Relaxed structures: Rb2SnBr6

Films of Rb2SnBr6 with (111) faces were cut to different thicknesses. Each has the bulk's composition, and bare surfaces. Indices refer to the conventional cell of the ordered crystal (Fm-3m). The in-plane lattice was held at the bulk's, and all atoms relaxed.

The (111) surface of Rb2SnBr6 (Fm-3m), 6.4 Å film, relaxed in PBE (GPAW):
9
Lattice="7.7738 0 0 -3.8869 6.7323 0 0 0 16.1752" pbc="T T F"
Br -1.877 3.404 6.554
Br 1.877 3.404 6.554
Br 0 6.656 6.554
Rb 0 0 6.881
Sn 0 4.488 8.088
Rb 3.887 2.244 9.295
Br 0 2.32 9.622
Br -1.877 5.572 9.622
Br 1.877 5.572 9.622

The (111) surface of Rb2SnBr6 (Fm-3m), 6.4 Å film, relaxed in LDA (SIESTA):
9
Lattice="7.3051 0 0 -3.6525 6.3264 0 0 0 16.1752" pbc="T T F"
Br 3.653 0.032 6.574
Br 1.854 3.147 6.574
Br 5.451 3.147 6.574
Rb 0 0 6.88
Sn 0 4.218 8.088
Rb 3.653 2.109 9.295
Br 0 2.077 9.602
Br -1.854 5.288 9.602
Br 1.854 5.288 9.602

The (111) surface of Rb2SnBr6 (Fm-3m), 12.7 Å film, relaxed in PBE (GPAW):
18
Lattice="7.7738 0 0 -3.8869 6.7323 0 0 0 22.5255" pbc="T T F"
Br -1.895 3.394 6.558
Br 1.895 3.394 6.558
Br 0 6.677 6.558
Rb 0 0 6.888
Sn 0 4.488 8.03
Br 0 2.344 9.619
Br -1.857 5.56 9.619
Br 1.857 5.56 9.619
Rb 3.887 2.244 9.652
Br 2.03 1.172 12.906
Br 5.744 1.172 12.906
Br 3.887 4.389 12.906
Rb 0 4.488 12.874
Sn 3.887 2.244 14.495
Rb 0 0 15.637
Br 3.887 0.056 15.967
Br 1.992 3.338 15.967
Br 5.782 3.338 15.967

The (111) surface of Rb2SnBr6 (Fm-3m), 12.7 Å film, relaxed in LDA (SIESTA):
18
Lattice="7.3051 0 0 -3.6525 6.3264 0 0 0 22.5255" pbc="T T F"
Br 3.653 0.06 6.784
Br 1.878 3.133 6.784
Br 5.427 3.133 6.784
Rb 0 0 7.095
Sn 0 4.218 8.231
Br 0 2.106 9.805
Rb 3.653 2.109 9.766
Br -1.828 5.273 9.805
Br 1.828 5.273 9.805
Br 1.824 1.053 12.721
Br 5.481 1.053 12.721
Br 3.653 4.22 12.721
Rb 0 4.218 12.76
Sn 3.653 2.109 14.295
Rb 0 0 15.431
Br -1.774 3.193 15.742
Br 1.774 3.193 15.742
Br 0 6.266 15.742

The (111) surface of Rb2SnBr6 (Fm-3m), 19.1 Å film, relaxed in PBE (GPAW):
27
Lattice="7.7738 0 0 -3.8869 6.7323 0 0 0 28.8759" pbc="T T F"
Br -1.896 3.394 6.541
Br 1.896 3.394 6.541
Br 0 6.677 6.541
Rb 0 0 6.871
Sn 0 4.488 8.012
Rb 3.887 2.244 9.644
Br 0 2.344 9.603
Br -1.857 5.56 9.603
Br 1.857 5.56 9.603
Br 2.014 1.163 12.907
Br 5.76 1.163 12.907
Br 3.887 4.407 12.907
Rb 0 4.488 12.851
Sn 3.887 2.244 14.438
Rb 0 0 16.025
Br 3.887 0.081 15.969
Br 2.014 3.326 15.969
Br 5.76 3.326 15.969
Rb 3.887 2.244 19.232
Br 0 2.144 19.273
Br -2.03 5.66 19.273
Br 2.03 5.66 19.273
Sn 0 0 20.864
Rb 0 4.488 22.005
Br 1.896 1.094 22.335
Br 5.878 1.094 22.335
Br 3.887 4.544 22.335

The (111) surface of Rb2SnBr6 (Fm-3m), 19.1 Å film, relaxed in LDA (SIESTA):
27
Lattice="7.3051 0 0 -3.6525 6.3264 0 0 0 28.8759" pbc="T T F"
Br 3.653 0.06 6.977
Br 1.879 3.133 6.977
Br 5.426 3.133 6.977
Rb 0 0 7.292
Sn 0 4.218 8.423
Br 0 2.108 9.999
Rb 3.653 2.109 9.967
Br -1.827 5.272 9.999
Br 1.827 5.272 9.999
Br 1.802 1.041 12.928
Br 5.503 1.041 12.928
Br 3.653 4.245 12.928
Rb 0 4.218 12.957
Sn 3.653 2.109 14.438
Rb 0 0 15.919
Br -1.802 3.177 15.948
Br 1.802 3.177 15.948
Br 0 6.299 15.948
Br 0 2.11 18.877
Rb 3.653 2.109 18.909
Br -1.825 5.272 18.877
Br 1.825 5.272 18.877
Sn 0 0 20.453
Rb 0 4.218 21.584
Br 1.879 1.085 21.899
Br 5.426 1.085 21.899
Br 3.653 4.157 21.899
